Relaxed structures: MnIr3Al2

In MnIr3Al2, one Al atom in 8 was replaced by Ga, Sn or Pb. All runs used one cell of 24 atoms, in which the atoms and the lattice relaxed.

MnIr3Al2 (P4/mmm), spin-polarized, relaxed in PBEsol (VASP):
{"group": "P4/mmm", "cell": {"a": 2.956, "c": 9.205}, "sites": [["Al", "2g", 0, 0, 0.3336], ["Ir", "1d", 0.5, 0.5, 0.5], ["Ir", "2h", 0.5, 0.5, 0.1752], ["Mn", "1a", 0, 0, 0]]}

Ga substituting for Al in MnIr3Al2 (P4/mmm), 1 in 8, spin-polarized, relaxed in PBEsol (VASP):
{"group": "I4mm", "cell": {"a": 5.918, "c": 18.415}, "sites": [["Al", "2a", 0, 0, 0.1672], ["Al", "2a", 0, 0, 0.3329], ["Al", "2a", 0, 0, 0.8338], ["Al", "4b", 0, 0.5, 0.1668], ["Al", "4b", 0, 0.5, 0.3333], ["Ga", "2a", 0, 0, 0.6661], ["Ir", "8c", 0.2488, 0.2488, 0.0873], ["Ir", "8c", 0.2499, 0.2499, 0.2502], ["Ir", "8c", 0.2499, 0.2499, 0.4124], ["Mn", "2a", 0, 0, 0.0001], ["Mn", "2a", 0, 0, 0.4998], ["Mn", "4b", 0, 0.5, 0.4999]]}

Ga substituting for Al in MnIr3Al2 (P4/mmm), 1 in 8, spin-polarized, relaxed in r2SCAN (VASP):
{"group": "I4mm", "cell": {"a": 5.983, "c": 18.385}, "sites": [["Al", "2a", 0, 0, 0.1671], ["Al", "2a", 0, 0, 0.3329], ["Al", "2a", 0, 0, 0.8337], ["Al", "4b", 0, 0.5, 0.1669], ["Al", "4b", 0, 0.5, 0.3333], ["Ga", "2a", 0, 0, 0.6662], ["Ir", "8c", 0.2488, 0.2488, 0.0889], ["Ir", "8c", 0.2497, 0.2497, 0.2502], ["Ir", "8c", 0.2499, 0.2499, 0.4109], ["Mn", "2a", 0, 0, 0.0001], ["Mn", "2a", 0, 0, 0.4998], ["Mn", "4b", 0, 0.5, 0.4999]]}

Sn substituting for Al in MnIr3Al2 (P4/mmm), 1 in 8, spin-polarized, relaxed in PBEsol (VASP):
{"group": "I4mm", "cell": {"a": 5.97, "c": 18.52}, "sites": [["Al", "2a", 0, 0, 0.1685], ["Al", "2a", 0, 0, 0.3355], ["Al", "2a", 0, 0, 0.8355], ["Al", "4b", 0, 0.5, 0.1661], ["Al", "4b", 0, 0.5, 0.3347], ["Ir", "8c", 0.241, 0.241, 0.0859], ["Ir", "8c", 0.2468, 0.2468, 0.2518], ["Ir", "8c", 0.2499, 0.2499, 0.4123], ["Mn", "2a", 0, 0, 0.4998], ["Mn", "2a", 0, 0, 0.997], ["Mn", "4b", 0, 0.5, 0.4989], ["Sn", "2a", 0, 0, 0.6646]]}

Sn substituting for Al in MnIr3Al2 (P4/mmm), 1 in 8, spin-polarized, relaxed in r2SCAN (VASP):
{"group": "I4mm", "cell": {"a": 6.034, "c": 18.479}, "sites": [["Al", "2a", 0, 0, 0.1682], ["Al", "2a", 0, 0, 0.3356], ["Al", "2a", 0, 0, 0.8354], ["Al", "4b", 0, 0.5, 0.1661], ["Al", "4b", 0, 0.5, 0.3346], ["Ir", "8c", 0.242, 0.242, 0.0875], ["Ir", "8c", 0.2462, 0.2462, 0.2517], ["Ir", "8c", 0.2499, 0.2499, 0.9107], ["Mn", "2a", 0, 0, 0.4994], ["Mn", "2a", 0, 0, 0.9973], ["Mn", "4b", 0, 0.5, 0.4989], ["Sn", "2a", 0, 0, 0.6653]]}

Pb substituting for Al in MnIr3Al2 (P4/mmm), 1 in 8, spin-polarized, relaxed in PBEsol (VASP):
{"group": "I4mm", "cell": {"a": 6.007, "c": 18.468}, "sites": [["Al", "2a", 0, 0, 0.1694], ["Al", "2a", 0, 0, 0.3361], ["Al", "2a", 0, 0, 0.8361], ["Al", "4b", 0, 0.5, 0.1658], ["Al", "4b", 0, 0.5, 0.3352], ["Ir", "8c", 0.2367, 0.2367, 0.0845], ["Ir", "8c", 0.245, 0.245, 0.2528], ["Ir", "8c", 0.2498, 0.2498, 0.4127], ["Mn", "2a", 0, 0, 0.4997], ["Mn", "2a", 0, 0, 0.9961], ["Mn", "4b", 0, 0.5, 0.4988], ["Pb", "2a", 0, 0, 0.6632]]}

Pb substituting for Al in MnIr3Al2 (P4/mmm), 1 in 8, spin-polarized, relaxed in r2SCAN (VASP):
{"group": "I4mm", "cell": {"a": 6.064, "c": 18.475}, "sites": [["Al", "2a", 0, 0, 0.1689], ["Al", "2a", 0, 0, 0.3362], ["Al", "2a", 0, 0, 0.836], ["Al", "4b", 0, 0.5, 0.1659], ["Al", "4b", 0, 0.5, 0.335], ["Ir", "8c", 0.2381, 0.2381, 0.0863], ["Ir", "8c", 0.2441, 0.2441, 0.2525], ["Ir", "8c", 0.2497, 0.2497, 0.911], ["Mn", "2a", 0, 0, 0.4991], ["Mn", "2a", 0, 0, 0.9966], ["Mn", "4b", 0, 0.5, 0.4987], ["Pb", "2a", 0, 0, 0.6644]]}
